Orthorhombic WTaSi2 from first principles

WTaSi2 was built from WTiSi2 (Pmc21; itself made from TiSi by substitution) by replacing Ti by Ta.

We optimised the atoms and lattice with plane-wave r2SCAN in VASP, keeping the symmetry. We then ran WC+SOC (GPAW) on the result. For comparison we relaxed it with PBEsol (VASP) and the machine-learned potential MACE-MPA-0.

Computing times, on virtual CPUs of a shared Intel Xeon server
Method | k-points | One run
r2SCAN (VASP) | 10×8×7 | not given
r2SCAN (GPAW) | 10×8×7 | 3.7 min on 8 CPUs
PBEsol (VASP) | 10×8×7 | not given
WC+SOC (GPAW) | 10×8×7 | 4.3 min on 6 CPUs
LAK (VASP) | 10×8×7 | not given
MACE-MPA-0 | n/a | under 1 s on 1 CPU
One run is the wall time to compute the 8-atom cell from scratch, at fixed geometry with those k-points, plus any analysis of its bands, orbitals and charges, which differs between methods.

The density of states is a broadened average over interpolated bands, and can be 20% or more from the value at the Fermi level itself.

The crystal is orthorhombic (Pmc21). Its primitive cell in JSON:
{"lattice_angstrom": [[0.0, 0.0, 4.0937], [4.7993, 0.0, 0.0], [0.0, 5.9851, 0.0]], "species": ["Si", "Si", "Si", "Si", "Ta", "Ta", "W", "W"], "fractional": [[0.0, 0.608, 0.5437], [0.5, 0.9007, 0.4554], [0.5, 0.0993, 0.9554], [0.0, 0.392, 0.0437], [0.5, 0.3916, 0.3222], [0.5, 0.6084, 0.8222], [0.0, 0.1088, 0.6788], [0.0, 0.8912, 0.1788]]}

Method | Formation energy (eV/atom) | Volume per atom (Å³) | Bulk modulus (GPa) | Density of states at E_F (states/eV per atom)
r2SCAN | −0.180 | 14.70 | n/a | 0.54
PBEsol | −0.267 | 14.60 | n/a | 0.62
WC+SOC | n/a | n/a | n/a | 0.63
MACE-MPA-0 | −0.182 | 14.66 | 216 | n/a

It has no band gap in r2SCAN, and the states at the Fermi level are mainly Ta d and W d.

At 0 K, MACE-MPA-0 finds it unstable, with imaginary vibration in a supercell of 64 atoms (down to 62i cm⁻¹).